Relaxed structures: MoTe2

One point defect at a time was put into MoTe2: Te vacancy (site 1 of 2); Mo vacancy. The perfect cell has 36 atoms. Its lattice was held, and the atoms relaxed.

A neutral Te vacancy (site 1 of 2) in MoTe2 (R3m), 36-atom cell, relaxed in r2SCAN+rVV10:
35
Lattice="-5.3197 -5.1189 7.1126 -5.3197 5.1189 -7.1126 5.3197 -7.1664 -7.1126" pbc="T T T"
Te -1.773 -5.111 -8.876
Te 1.807 -5.129 -8.905
Te -3.544 -2.047 -8.865
Te -0.003 -2.047 -8.865
Mo 3.546 -6.289 -7.174
Mo -3.583 -6.171 -7.12
Mo 0.036 -6.171 -7.12
Mo -5.333 -3.085 -7.092
Mo -1.773 -3.068 -7.066
Mo 1.787 -3.085 -7.092
Mo -3.559 0.016 -7.077
Te -3.644 -8.196 -5.333
Te 0.098 -8.196 -5.333
Te -5.384 -5.219 -5.338
Te -1.773 -5.162 -5.33
Te 1.838 -5.219 -5.338
Te -3.572 -2.053 -5.293
Te 0.026 -2.053 -5.293
Te -1.773 1.036 -5.289
Te -5.375 1.136 -5.326
Te -1.773 -1.031 -1.938
Te -0.033 -10.248 -1.792
Te -1.773 -7.159 -1.768
Te -7.093 -4.098 -1.751
Te -3.56 -4.061 -1.785
Te 0.014 -4.061 -1.785
Te -8.884 -1.052 -1.788
Te -5.302 -1.052 -1.788
Mo -3.429 -1.975 -0.055
Mo -0.118 -1.975 -0.055
Mo -5.307 -5.102 0.036
Mo -1.773 -5.067 -0.002
Mo -7.093 -2.049 0.024
Te -1.773 -7.137 1.797
Te -3.491 -3.983 1.787

A neutral Te vacancy (site 1 of 2) in MoTe2 (R3m), 36-atom cell, relaxed in rVV10:
35
Lattice="-5.4068 -5.2027 7.1069 -5.4068 5.2027 -7.1069 5.4068 -7.2837 -7.1069" pbc="T T T"
Te -1.802 -5.194 -8.898
Te 1.835 -5.216 -8.924
Te -3.6 -2.082 -8.89
Te -0.005 -2.082 -8.89
Mo 3.605 -6.4 -7.165
Mo -3.641 -6.271 -7.111
Mo 0.036 -6.271 -7.111
Mo -5.42 -3.137 -7.087
Mo -1.802 -3.118 -7.057
Mo 1.815 -3.137 -7.087
Mo -3.619 0.015 -7.072
Te -3.707 -8.331 -5.295
Te 0.103 -8.331 -5.295
Te -5.475 -5.307 -5.301
Te 1.87 -5.307 -5.301
Te -1.802 -5.246 -5.292
Te -3.632 -2.086 -5.259
Te 0.028 -2.086 -5.259
Te -1.802 1.054 -5.257
Te -5.464 1.157 -5.291
Te -1.802 -1.048 -1.973
Te -0.033 -10.418 -1.817
Te -1.802 -7.276 -1.798
Te -7.209 -4.163 -1.78
Te -3.618 -4.128 -1.814
Te 0.013 -4.128 -1.814
Te -9.029 -1.065 -1.814
Te -5.389 -1.065 -1.814
Mo -3.48 -2.004 -0.053
Mo -0.124 -2.004 -0.053
Mo -5.392 -5.187 0.035
Mo -1.802 -5.15 -0.001
Mo -7.209 -2.078 0.026
Te -1.802 -7.254 1.825
Te -3.548 -4.046 1.816

A neutral Mo vacancy in MoTe2 (R3m), 36-atom cell, spin-polarized, relaxed in r2SCAN+rVV10:
35
Lattice="-5.3197 -5.1189 7.1126 -5.3197 5.1189 -7.1126 5.3197 -7.1664 -7.1126" pbc="T T T"
Te -1.721 -5.105 -8.935
Te 1.721 -5.105 -8.935
Te -3.54 -2.113 -8.948
Te 0 -2.02 -8.872
Mo 0 -6.207 -7.103
Mo -3.437 -6.04 -7.102
Mo 3.437 -6.04 -7.102
Mo -5.32 -3.065 -7.107
Mo -1.78 -3.089 -7.101
Mo 1.78 -3.089 -7.101
Mo -3.457 -0.158 -7.111
Te -5.32 1.137 -5.594
Te -3.518 -8.227 -5.511
Te 3.518 -8.227 -5.511
Te -5.32 -5.149 -5.335
Te -1.718 -5.106 -5.268
Te 1.718 -5.106 -5.268
Te -3.544 -2.102 -5.267
Te 0 -2.013 -5.335
Te -1.789 1.039 -5.319
Te 0 -8.149 -5.161
Te -5.32 -0.955 -1.969
Te 0 -10.273 -1.76
Te -1.78 -7.231 -1.836
Te -7.104 -4.084 -1.788
Te -3.535 -4.084 -1.788
Te -8.831 -1.046 -1.622
Te -1.808 -1.046 -1.622
Te 0 -3.995 -1.538
Mo -1.863 -5.277 0.002
Mo -5.32 -5.052 0.006
Mo -6.836 -2.012 -0.009
Mo -3.803 -2.012 -0.009
Te -1.775 -7.221 1.846
Te -3.53 -4.08 1.793

A neutral Mo vacancy in MoTe2 (R3m), 36-atom cell, spin-polarized, relaxed in rVV10:
35
Lattice="-5.4068 -5.2027 7.1069 -5.4068 5.2027 -7.1069 5.4068 -7.2837 -7.1069" pbc="T T T"
Te -1.744 -5.185 -8.966
Te 1.744 -5.185 -8.966
Te -3.592 -2.151 -8.975
Te 0 -2.05 -8.889
Mo 0 -6.304 -7.093
Mo -3.47 -6.133 -7.092
Mo 3.47 -6.133 -7.092
Mo -5.407 -3.104 -7.102
Mo -1.811 -3.145 -7.093
Mo 1.811 -3.145 -7.093
Mo -3.499 -0.166 -7.107
Te -5.407 1.133 -5.571
Te -3.576 -8.354 -5.476
Te 3.576 -8.354 -5.476
Te -5.407 -5.238 -5.312
Te 0 -2.042 -5.301
Te -1.821 1.056 -5.277
Te -1.74 -5.184 -5.22
Te 1.74 -5.184 -5.22
Te -3.6 -2.136 -5.23
Te 0 -8.287 -5.13
Te -5.407 -0.967 -1.999
Te -1.815 -7.354 -1.869
Te 0 -10.448 -1.771
Te -7.218 -4.15 -1.821
Te -3.595 -4.15 -1.821
Te -8.975 -1.052 -1.658
Te -1.838 -1.052 -1.658
Te 0 -4.094 -1.574
Mo -1.908 -5.368 0
Mo -5.407 -5.124 0.009
Mo -6.953 -2.049 -0.013
Mo -3.861 -2.049 -0.013
Te -3.586 -4.147 1.83
Te -1.807 -7.339 1.877
